Relaxed structures: In3AsSb2

One point defect at a time was put into In3AsSb2: As vacancy; Sb-on-In antisite (next to 3 As, 2 In and 1 Sb); In vacancy (next to 1 As, 2 In and 3 Sb). The perfect cell has 36 atoms. Its lattice was held, and the atoms relaxed.

In3AsSb2 (P1), relaxed in PBEsol:
36
Lattice="5.4543 -2.803 -8.1717 -9.9118 -2.8029 0.0218 -4.4577 5.6064 -8.1501" pbc="T T T"
Sb -7.878 0.003 -14.433
In -4.095 0.002 -13.513
In -0.791 2.805 -13.52
Sb -6.361 -0.004 -11.578
Sb 0.247 -0.004 -11.592
Sb -3.057 2.799 -11.585
In -6.016 -2.806 -10.69
In -9.32 -0.003 -10.683
In -2.712 -0.003 -10.697
In -6.016 2.8 -10.69
As -1.515 -2.804 -8.838
As -4.819 -0.001 -8.83
As 1.789 -0.001 -8.845
As -8.123 2.803 -8.823
As -1.515 2.802 -8.838
In -4.298 -2.799 -8.194
In 2.31 -2.8 -8.209
In -7.602 0.004 -8.187
In -0.994 0.004 -8.202
In -10.906 2.807 -8.18
In -4.298 2.807 -8.194
Sb -6.724 -2.8 -6.276
Sb -0.116 -2.8 -6.29
Sb -10.028 0.003 -6.269
Sb -3.42 0.003 -6.283
Sb -6.724 2.806 -6.276
In -2.942 -2.801 -5.356
In 0.362 0.002 -5.363
In -2.942 2.805 -5.356
In -6.246 0.002 -5.348
Sb -5.207 -2.807 -3.42
Sb -8.511 -0.004 -3.413
Sb -1.904 -0.004 -3.428
In -8.166 -2.806 -2.525
In -4.862 -0.003 -2.533
As -0.362 -0.001 -0.68

A neutral Sb-on-In antisite (next to 3 As, 2 In and 1 Sb) in In3AsSb2 (P1), 36-atom cell, relaxed in PBEsol:
36
Lattice="5.4543 -2.803 -8.1717 -9.9118 -2.8029 0.0218 -4.4577 5.6064 -8.1501" pbc="T T T"
Sb -7.933 0.012 -14.5
In -4.109 0.016 -13.489
In -0.851 2.761 -13.503
Sb -6.307 -0.004 -11.486
Sb 0.334 0 -11.501
Sb -3.05 2.79 -11.504
In -5.966 -2.859 -10.693
In -2.625 -0.033 -10.656
In -9.308 0.06 -10.699
In -6.006 2.863 -10.688
As -4.893 -0.001 -8.963
As 1.721 0.017 -8.976
As -1.5 -2.767 -8.763
As -8.095 2.79 -8.813
As -1.508 2.781 -8.833
In 2.309 -2.744 -8.252
In -4.3 -2.749 -8.182
In -7.639 -0.047 -8.168
In -4.302 2.743 -8.181
Sb -10.965 2.784 -8.194
In -0.996 0.023 -8.124
Sb -0.062 -2.787 -6.292
Sb -6.771 2.811 -6.349
Sb -6.687 -2.806 -6.249
Sb -10.004 -0.009 -6.212
Sb -3.39 -0.002 -6.224
In -2.89 -2.845 -5.353
In -6.235 0.047 -5.382
In -2.938 2.857 -5.358
In 0.4 -0.01 -5.331
Sb -5.265 -2.811 -3.566
Sb -1.978 0.007 -3.53
Sb -8.488 -0.009 -3.439
In -8.18 -2.796 -2.505
In -4.917 -0.068 -2.533
As -0.371 -0.006 -0.642

A neutral In vacancy (next to 1 As, 2 In and 3 Sb) in In3AsSb2 (P1), 36-atom cell, relaxed in PBEsol:
35
Lattice="5.4543 -2.803 -8.1717 -9.9118 -2.8029 0.0218 -4.4577 5.6064 -8.1501" pbc="T T T"
Sb -7.846 0.013 -14.388
In -4.218 0.032 -13.929
In -0.758 2.854 -13.439
Sb -6.307 0.012 -11.746
Sb 0.178 0.027 -11.669
Sb -2.992 2.799 -11.449
In -2.832 -0.129 -10.839
In -6.042 -2.717 -10.622
In -9.181 -0.036 -10.629
In -6.025 2.743 -10.615
As -1.665 2.89 -9.091
As -8.255 2.841 -8.933
As -1.489 -2.747 -8.821
As 1.793 -0.059 -8.76
As -4.785 0.005 -8.783
In -11.356 2.852 -8.707
In -4.256 -2.889 -8.182
In -0.975 0.178 -8.17
In 2.436 -2.878 -8.137
In -7.577 0.072 -8.122
In -4.339 2.862 -8.103
Sb -0.201 -2.724 -6.44
Sb -6.719 -2.782 -6.345
Sb -3.432 0.002 -6.349
Sb -6.719 2.791 -6.182
Sb -9.942 -0.082 -6.126
In -2.965 -2.743 -5.271
In -6.205 -0.035 -5.271
In -2.894 2.765 -5.328
In 0.727 -0.186 -4.768
Sb -8.587 -0.186 -3.52
Sb -5.202 -2.798 -3.281
Sb -1.816 0.003 -3.305
In -4.787 0.081 -2.466
As -0.382 -0.024 -0.855
